BaCaSeS (P1)

BaCaSeS was built from BaCaS2 (R-3m) by replacing 50% of the S by Se in an ordered pattern.

Structure relaxed by r2SCAN in our DFT code. Relaxed separately: the hybrid HSE06 (VASP) and PBEsol (our DFT code).

Computing times, on virtual CPUs of a shared AMD EPYC server
Method | k-points | One run
r2SCAN (our DFT code) | 4×4×4 | 3 min on 1 CPU
PBEsol (our DFT code) | 4×4×4 | 1.8 min on 1 CPU
r2SCAN-L (VASP) | 4×4×4 | not given
N12-SX (VASP) | 2×2×2 | not given
HSE06 (VASP) | 2×2×2 | not given
One run is the wall time to compute the 12-atom cell from scratch, at fixed geometry with those k-points, plus any analysis of its bands, orbitals and charges, which differs between methods. Semilocal runs correct the energies, forces and stresses of N12-SX (VASP) and HSE06 (VASP) for a coarse k-mesh, and a single run's time leaves them out.

The formation energy's elemental references include the S8 molecule. The HSE06 k-mesh is coarse, which can put its gap about 0.05 eV off.

The crystal is triclinic (P1). Its primitive cell in extended XYZ format, in Å:
12
Lattice="0.0004 7.5533 -0.0041 6.5388 3.777 -0.0041 0.0024 2.5217 -7.1691" pbc="T T T"
Se 4.361 10.075 -1.996
Se 6.525 6.291 -1.994
Se 4.372 7.555 -5.187
S 2.186 6.295 -1.989
S 6.539 11.328 -5.196
S 2.181 3.791 -5.191
Ca 0.097 5.093 -3.609
Ca 2.134 8.781 -3.601
Ca 4.31 5.013 -3.604
Ba 0.065 10.038 -7.143
Ba 2.152 6.316 -7.159
Ba 4.331 10.095 -7.153

Property | Method and value
Band gap (eV) | r2SCAN gives 2.34, HSE06 gives 2.87, PBEsol gives 1.76
Formation energy (eV/atom) | r2SCAN gives −2.357, HSE06 gives −2.229, PBEsol gives −2.081
Volume per atom (Å³) | r2SCAN gives 29.50, HSE06 gives 29.43, PBEsol gives 28.36
Mean static permittivity | r2SCAN gives 12.4, PBEsol gives 13.6
Bulk modulus (GPa) | PBEsol gives 48

In r2SCAN the gap is indirect; the valence edge is mainly Se p and S p; the conduction edge is mainly Ba d and Ca d. r2SCAN+D4 in our DFT code has no result, as its dispersion term jumps near this geometry.

At 0 K, r2SCAN finds no imaginary vibration at the zone centre. Its r2SCAN energy of mixing from BaCaS2 and BaCaSe2 in the R-3m structure is +7 meV/atom.